Relaxed structures: CsPbBr3

In CsPbBr3, every Pb atom was replaced by Ge, Sr, Sn or Ba. Each began in the structure of CsPbBr3, and the atoms and the lattice relaxed within its symmetry.

CsPbBr3 (Pnma), relaxed in optPBE-vdW (VASP):
{"group": "Pnma", "cell": {"a": 9.89, "b": 4.643, "c": 16.999}, "sites": [["Br", "4c", 0.0296, 0.75, 0.3874], ["Br", "4c", 0.1623, 0.75, 0.998], ["Br", "4c", 0.197, 0.25, 0.2132], ["Cs", "4c", 0.0872, 0.25, 0.828], ["Pb", "4c", 0.1646, 0.75, 0.5624]]}

CsPbBr3 (Pnma), relaxed in r2SCAN+rVV10+SOC (our DFT code):
{"group": "Pnma", "cell": {"a": 9.673, "b": 4.556, "c": 16.69}, "sites": [["Br", "4c", 0.0316, 0.75, 0.3831], ["Br", "4c", 0.1631, 0.75, 0.9993], ["Br", "4c", 0.1977, 0.25, 0.2119], ["Cs", "4c", 0.0883, 0.25, 0.8297], ["Pb", "4c", 0.1608, 0.75, 0.5629]]}

CsPbBr3 (Pnma), relaxed in HISS (our DFT code):
{"group": "Pnma", "cell": {"a": 9.889, "b": 4.607, "c": 16.912}, "sites": [["Br", "4c", 0.0238, 0.75, 0.3888], ["Br", "4c", 0.1643, 0.75, 0.9992], ["Br", "4c", 0.2005, 0.25, 0.2101], ["Cs", "4c", 0.0857, 0.25, 0.8274], ["Pb", "4c", 0.1653, 0.75, 0.5613]]}

CsGeBr3 (Pnma), unstable to distortion according to a learned potential, relaxed in HSE06 (our DFT code):
{"group": "Pnma", "cell": {"a": 9.919, "b": 4.302, "c": 16.679}, "sites": [["Br", "4c", 0.0156, 0.75, 0.3839], ["Br", "4c", 0.1803, 0.75, 0.0065], ["Br", "4c", 0.2175, 0.25, 0.1989], ["Cs", "4c", 0.0855, 0.25, 0.8356], ["Ge", "4c", 0.1548, 0.75, 0.5666]]}

CsGeBr3 (Pnma), unstable to distortion according to a learned potential, relaxed in PBEsol (our DFT code):
{"group": "Pnma", "cell": {"a": 9.631, "b": 4.214, "c": 16.28}, "sites": [["Br", "4c", 0.0242, 0.75, 0.3892], ["Br", "4c", 0.1754, 0.75, 0.004], ["Br", "4c", 0.2163, 0.25, 0.2013], ["Cs", "4c", 0.0817, 0.25, 0.8316], ["Ge", "4c", 0.1553, 0.75, 0.5615]]}

CsGeBr3 (Pnma), unstable to distortion according to a learned potential, relaxed in r2SCAN (our DFT code):
{"group": "Pnma", "cell": {"a": 9.724, "b": 4.27, "c": 16.717}, "sites": [["Br", "4c", 0.0217, 0.75, 0.379], ["Br", "4c", 0.1806, 0.75, 0.0076], ["Br", "4c", 0.2149, 0.25, 0.1987], ["Cs", "4c", 0.0905, 0.25, 0.8369], ["Ge", "4c", 0.1514, 0.75, 0.5686]]}

CsGeBr3 (Pnma), unstable to distortion according to a learned potential, relaxed in r2SCAN+rVV10+SOC (our DFT code):
{"group": "Pnma", "cell": {"a": 9.568, "b": 4.217, "c": 16.504}, "sites": [["Br", "4c", 0.0266, 0.75, 0.3781], ["Br", "4c", 0.1791, 0.75, 0.0069], ["Br", "4c", 0.2145, 0.25, 0.1996], ["Cs", "4c", 0.0894, 0.25, 0.8361], ["Ge", "4c", 0.1498, 0.75, 0.5676]]}

CsSrBr3 (Pnma), relaxed in HSE06 (our DFT code):
{"group": "Pnma", "cell": {"a": 10.048, "b": 4.674, "c": 17.211}, "sites": [["Br", "4c", 0.0165, 0.75, 0.4002], ["Br", "4c", 0.1652, 0.75, 0.9905], ["Br", "4c", 0.2011, 0.25, 0.2114], ["Cs", "4c", 0.0802, 0.25, 0.8205], ["Sr", "4c", 0.1735, 0.75, 0.5556]]}

CsSrBr3 (Pnma), relaxed in r2SCAN+rVV10+SOC (our DFT code):
{"group": "Pnma", "cell": {"a": 9.685, "b": 4.633, "c": 16.728}, "sites": [["Br", "4c", 0.0262, 0.75, 0.3956], ["Br", "4c", 0.1616, 0.75, 0.9944], ["Br", "4c", 0.1921, 0.25, 0.2178], ["Cs", "4c", 0.0873, 0.25, 0.8254], ["Sr", "4c", 0.1709, 0.75, 0.5607]]}

CsSnBr3 (Pnma), relaxed in HSE06 (our DFT code):
{"group": "Pnma", "cell": {"a": 9.857, "b": 4.564, "c": 17.115}, "sites": [["Br", "4c", 0.021, 0.75, 0.3745], ["Br", "4c", 0.1742, 0.75, 0.0056], ["Br", "4c", 0.2058, 0.25, 0.2021], ["Cs", "4c", 0.0928, 0.25, 0.8348], ["Sn", "4c", 0.1528, 0.75, 0.5663]]}

CsSnBr3 (Pnma), relaxed in r2SCAN+rVV10+SOC (our DFT code):
{"group": "Pnma", "cell": {"a": 9.47, "b": 4.416, "c": 17.041}, "sites": [["Br", "4c", 0.0392, 0.75, 0.3593], ["Br", "4c", 0.1888, 0.75, 0.0054], ["Br", "4c", 0.2191, 0.25, 0.1995], ["Cs", "4c", 0.0829, 0.25, 0.8409], ["Sn", "4c", 0.125, 0.75, 0.5685]]}

CsBaBr3 (Pnma), relaxed in HSE06 (our DFT code):
{"group": "Pnma", "cell": {"a": 8.691, "b": 4.994, "c": 19.635}, "sites": [["Ba", "4c", 0.2381, 0.75, 0.5429], ["Br", "4c", 0.0128, 0.25, 0.5867], ["Br", "4c", 0.1304, 0.75, 0.951], ["Br", "4c", 0.1656, 0.25, 0.1996], ["Cs", "4c", 0.1455, 0.25, 0.801]]}

CsBaBr3 (Pnma), relaxed in optPBE-vdW (VASP):
{"group": "Pnma", "cell": {"a": 8.729, "b": 5.04, "c": 19.033}, "sites": [["Ba", "4c", 0.235, 0.75, 0.5441], ["Br", "4c", 0.0112, 0.25, 0.5926], ["Br", "4c", 0.1317, 0.75, 0.9508], ["Br", "4c", 0.166, 0.25, 0.2049], ["Cs", "4c", 0.135, 0.25, 0.8005]]}

CsBaBr3 (Pnma), relaxed in r2SCAN+rVV10+SOC (our DFT code):
{"group": "Pnma", "cell": {"a": 8.548, "b": 5.01, "c": 18.67}, "sites": [["Ba", "4c", 0.2356, 0.75, 0.5444], ["Br", "4c", 0.0114, 0.25, 0.5934], ["Br", "4c", 0.1321, 0.75, 0.9501], ["Br", "4c", 0.1655, 0.25, 0.2069], ["Cs", "4c", 0.1337, 0.25, 0.8006]]}

CsBaBr3 (Pnma), relaxed in HISS (our DFT code):
{"group": "Pnma", "cell": {"a": 8.616, "b": 4.972, "c": 19.537}, "sites": [["Ba", "4c", 0.2385, 0.75, 0.5432], ["Br", "4c", 0.012, 0.25, 0.5867], ["Br", "4c", 0.1304, 0.75, 0.9504], ["Br", "4c", 0.1647, 0.25, 0.2003], ["Cs", "4c", 0.146, 0.25, 0.8014]]}

CsBaBr3 (Pnma), held on the lattice of CsPbBr3, relaxed in HSE06 (our DFT code):
{"group": "Pnma", "cell": {"a": 10.018, "b": 4.635, "c": 17.066}, "sites": [["Ba", "4c", 0.1977, 0.75, 0.5511], ["Br", "4c", 0.0067, 0.75, 0.397], ["Br", "4c", 0.146, 0.75, 0.967], ["Br", "4c", 0.1704, 0.25, 0.2151], ["Cs", "4c", 0.1044, 0.25, 0.807]]}

CsBaBr3 (Pnma), held on the lattice of CsPbBr3, relaxed in r2SCAN+rVV10+SOC (our DFT code):
{"group": "Pnma", "cell": {"a": 9.673, "b": 4.556, "c": 16.688}, "sites": [["Ba", "4c", 0.1945, 0.75, 0.5579], ["Br", "4c", 0.0199, 0.75, 0.3926], ["Br", "4c", 0.1421, 0.75, 0.9724], ["Br", "4c", 0.1625, 0.25, 0.2223], ["Cs", "4c", 0.109, 0.25, 0.8132]]}
